Relaxed structures: In2Al2PSb3

One point defect at a time was put into In2Al2PSb3: P vacancy; Al-on-P antisite; Sb-on-P antisite. The perfect cell has 32 atoms. Its lattice was held, and the atoms relaxed.

A neutral P vacancy in In2Al2PSb3 (P-4m2), 32-atom cell, relaxed in r2SCAN (VASP):
{"group": "I-4m2", "cell": {"a": 8.774, "c": 24.825}, "sites": [["Al", "8i", 0, 0.2436, 0.5652], ["Al", "8i", 0, 0.2535, 0.0617], ["In", "8i", 0, 0.251, 0.8086], ["In", "8i", 0, 0.2643, 0.2959], ["P", "2d", 0, 0.5, 0.75], ["P", "4e", 0, 0, 0.2469], ["Sb", "2a", 0, 0, 0], ["Sb", "2b", 0, 0, 0.5], ["Sb", "4f", 0, 0.5, 0.5039], ["Sb", "16j", 0.2405, 0.2539, 0.3743]]}

A neutral P vacancy in In2Al2PSb3 (P-4m2), 32-atom cell, relaxed in PBEsol (VASP):
{"group": "I-4m2", "cell": {"a": 8.744, "c": 24.713}, "sites": [["Al", "8i", 0, 0.242, 0.5663], ["Al", "8i", 0, 0.2546, 0.0616], ["In", "8i", 0, 0.2503, 0.8085], ["In", "8i", 0, 0.2701, 0.2931], ["P", "2d", 0, 0.5, 0.75], ["P", "4e", 0, 0, 0.2472], ["Sb", "2a", 0, 0, 0], ["Sb", "2b", 0, 0, 0.5], ["Sb", "4f", 0, 0.5, 0.5052], ["Sb", "16j", 0.2379, 0.255, 0.3733]]}

A neutral Al-on-P antisite in In2Al2PSb3 (P-4m2), 32-atom cell, relaxed in r2SCAN (VASP):
{"group": "I-4m2", "cell": {"a": 8.774, "c": 24.825}, "sites": [["Al", "2c", 0, 0.5, 0.25], ["Al", "8i", 0, 0.2475, 0.0636], ["Al", "8i", 0, 0.254, 0.5598], ["In", "8i", 0, 0.2422, 0.3072], ["In", "8i", 0, 0.2511, 0.8067], ["P", "2d", 0, 0.5, 0.75], ["P", "4e", 0, 0, 0.249], ["Sb", "2a", 0, 0, 0], ["Sb", "2b", 0, 0, 0.5], ["Sb", "4f", 0, 0.5, 0.0034], ["Sb", "16j", 0.246, 0.2515, 0.6225]]}

A neutral Al-on-P antisite in In2Al2PSb3 (P-4m2), 32-atom cell, relaxed in PBEsol (VASP):
{"group": "I-4m2", "cell": {"a": 8.744, "c": 24.713}, "sites": [["Al", "2c", 0, 0.5, 0.25], ["Al", "8i", 0, 0.2471, 0.064], ["Al", "8i", 0, 0.2545, 0.5598], ["In", "8i", 0, 0.2417, 0.3069], ["In", "8i", 0, 0.2513, 0.8065], ["P", "2d", 0, 0.5, 0.75], ["P", "4e", 0, 0, 0.2488], ["Sb", "2a", 0, 0, 0], ["Sb", "2b", 0, 0, 0.5], ["Sb", "4f", 0, 0.5, 0.0039], ["Sb", "16j", 0.2456, 0.2513, 0.623]]}

A neutral Sb-on-P antisite in In2Al2PSb3 (P-4m2), 32-atom cell, relaxed in r2SCAN (VASP):
{"group": "I-4m2", "cell": {"a": 8.774, "c": 24.825}, "sites": [["Al", "8i", 0, 0.248, 0.063], ["Al", "8i", 0, 0.2544, 0.5598], ["In", "8i", 0, 0.2336, 0.3116], ["In", "8i", 0, 0.251, 0.8064], ["P", "2d", 0, 0.5, 0.75], ["P", "4e", 0, 0, 0.2498], ["Sb", "2a", 0, 0, 0], ["Sb", "2b", 0, 0, 0.5], ["Sb", "2c", 0, 0.5, 0.25], ["Sb", "4f", 0, 0.5, 0.0032], ["Sb", "16j", 0.2455, 0.2535, 0.8782]]}

A neutral Sb-on-P antisite in In2Al2PSb3 (P-4m2), 32-atom cell, relaxed in PBEsol (VASP):
{"group": "I-4m2", "cell": {"a": 8.744, "c": 24.713}, "sites": [["Al", "8i", 0, 0.2476, 0.0633], ["Al", "8i", 0, 0.2547, 0.5597], ["In", "8i", 0, 0.2335, 0.3115], ["In", "8i", 0, 0.251, 0.8061], ["P", "2d", 0, 0.5, 0.75], ["P", "4e", 0, 0, 0.2498], ["Sb", "2a", 0, 0, 0], ["Sb", "2b", 0, 0, 0.5], ["Sb", "2c", 0, 0.5, 0.25], ["Sb", "4f", 0, 0.5, 0.0035], ["Sb", "16j", 0.2453, 0.2538, 0.8778]]}
